Computed properties of Ti5VPb2O (Cm)

This crystal was modelled from Ti6Pb2O (P-3m1) by replacing 16.7% of the Ti by V in an ordered pattern.

r2SCAN: meta-GGA DFT (VASP), gave the structure
PBEsol: plane-wave DFT (VASP), relaxed for itself
SevenNet-0: machine-learned potential, relaxed for itself
LDA: all-electron DFT (Elk), at the r2SCAN geometry

Computing times, on virtual CPUs of a shared AMD EPYC server
Method | k-points | One run
r2SCAN (VASP) | 6×6×6 | not given
r2SCAN (GPAW) | 6×6×6 | 15 min on 8 CPUs
PBEsol (VASP) | 6×6×6 | not given
LDA (Elk) | 6×6×6 | not given
SCAN (VASP) | 6×6×6 | not given
r2SCAN-L (VASP) | 6×6×6 | not given
SevenNet-0 | n/a | under 1 s on 1 CPU
PBEsol+DMFT (w2dynamics) | 8×6×6 | not given
One run is the wall time to compute the 9-atom cell from scratch, at fixed geometry with those k-points, plus any analysis of its bands, orbitals and charges, which differs between methods. DMFT's k-points and times are for primitive cells, which can have fewer atoms, and one run covers its bands and all the iterations of its loop.

The density of states is a broadened average over interpolated bands, and can be 20% or more from the value at the Fermi level itself.

Property | Method and value
Formation energy (eV/atom) | r2SCAN gives −0.708, PBEsol gives −0.690
Volume per atom (Å³) | r2SCAN gives 16.22, PBEsol gives 15.79, SevenNet-0 gives 16.58
Bulk modulus (GPa) | SevenNet-0 gives 103
Density of states within 0.4 eV of E_F (states/eV per atom) | r2SCAN gives 0.85, PBEsol gives 0.92, LDA gives 0.95

It has no band gap in r2SCAN, and the states at the Fermi level are mainly Ti d. Dynamical mean-field theory (PBEsol+DMFT in w2dynamics; U = 4.6 eV and J = 0.57 eV on Ti d; U = 5.8 eV and J = 0.64 eV on V d; a static U of 8 eV on O p) describes the paramagnet at 600 K. Such results depend on U and J, and some true Mott insulators stay metals. The paramagnet is a Fermi liquid. It has a mass enhancement of 1.4 and no large unscreened d moment.

At 0 K, SevenNet-0 finds no imaginary vibration in a supercell of 72 atoms. Its r2SCAN energy of mixing from Ti6Pb2O and V6Pb2O in the P-3m1 structure is −5 meV/atom.

The crystal is monoclinic (Cm). Its primitive cell in fractional coordinates:
a, b, c = 5.884, 6.114, 4.752 Å; α, β, γ = 90°, 88.46°, 121.3°
O 0.0026 0.0013 0.0023
V 0.2982 0.1491 0.2848
Ti 0.695 0.8475 0.7253
Ti 0.8162 0.1492 0.2579
Ti 0.1855 0.8547 0.737
Ti 0.8162 0.667 0.2579
Ti 0.1855 0.3308 0.737
Pb 0.6799 0.3399 0.7613
Pb 0.3209 0.6604 0.2365